Relaxed structures: InS

The crystal structure of InS was changed from I4/mcm to wurtzite or Pm-3m. The composition was held, and the atoms and the lattice relaxed within each structure's symmetry.

InS (I4/mcm), unstable to distortion according to a learned potential, relaxed in PBE (CP2K):
{"group": "I4/mcm", "cell": {"a": 7.962, "c": 6.691}, "sites": [["In", "4a", 0, 0, 0.25], ["In", "4b", 0, 0.5, 0.25], ["S", "8h", 0.1674, 0.3326, 0.5]]}

InS (P63mc), unstable to distortion according to a learned potential, relaxed in PBE (CP2K):
{"group": "P6_3mc", "cell": {"a": 4.052, "c": 8.191}, "sites": [["In", "2b", "1/3", "2/3", 0.0177], ["S", "2b", "1/3", "2/3", 0.3583]]}

InS (Pm-3m), unstable to distortion according to a learned potential, relaxed in PBE (CP2K):
{"group": "Pm-3m", "cell": {"a": 3.492}, "sites": [["In", "1a", 0, 0, 0], ["S", "1b", 0.5, 0.5, 0.5]]}
